Crystal record: RuCoNi2Al4 (Pmmm)

RuCoNi2Al4 was modelled from IrCoNi2Al4 (Pmmm; itself made from NiAl by substitution) by replacing Ir by Ru.

We optimised the atoms and lattice with plane-wave PBEsol in Quantum ESPRESSO, keeping the symmetry. We then ran r2SCAN (VASP) on the result. For comparison we relaxed it with the machine-learned potential PET-OMat-S.

Computing times, on virtual CPUs of a shared server
Method | k-points | One run
PBEsol (Quantum ESPRESSO) | 14×7×7 | 3.2 min on 16 CPUs
r2SCAN (VASP) | 14×7×7 | not given
PET-OMat-S | n/a | under 1 s on 1 CPU
One run is the wall time to compute the 8-atom cell from scratch, at fixed geometry with those k-points, plus any analysis of its bands, orbitals and charges, which differs between methods.

The density of states is a broadened average over interpolated bands, and can be 20% or more from the value at the Fermi level itself. The spins were started parallel, and another order may lie lower.

The crystal is orthorhombic (Pmmm). Its primitive cell in extended XYZ format, in Å:
8
Lattice="2.9465 0 0 0 5.7793 0 0 0 5.6442" pbc="T T T"
Al 1.473 1.414 1.415
Al 1.473 1.414 4.229
Al 1.473 4.365 1.415
Al 1.473 4.365 4.229
Co 0 0 2.822
Ni 0 0 0
Ni 0 2.89 0
Ru 0 2.89 2.822

At 0 K, PET-OMat-S finds no imaginary vibration in a supercell of 16 atoms.

Property | Method and value
Formation energy (eV/atom) | PBEsol gives −0.649, PET-OMat-S gives −0.661
Spin moment per atom (μB) | PBEsol gives 0.02, r2SCAN gives 0.05
Volume per atom (Å³) | PBEsol gives 12.01, PET-OMat-S gives 12.35
Bulk modulus (GPa) | PET-OMat-S gives 171
Density of states at E_F (states/eV per atom) | PBEsol gives 0.38, r2SCAN gives 0.29

It has no band gap in PBEsol.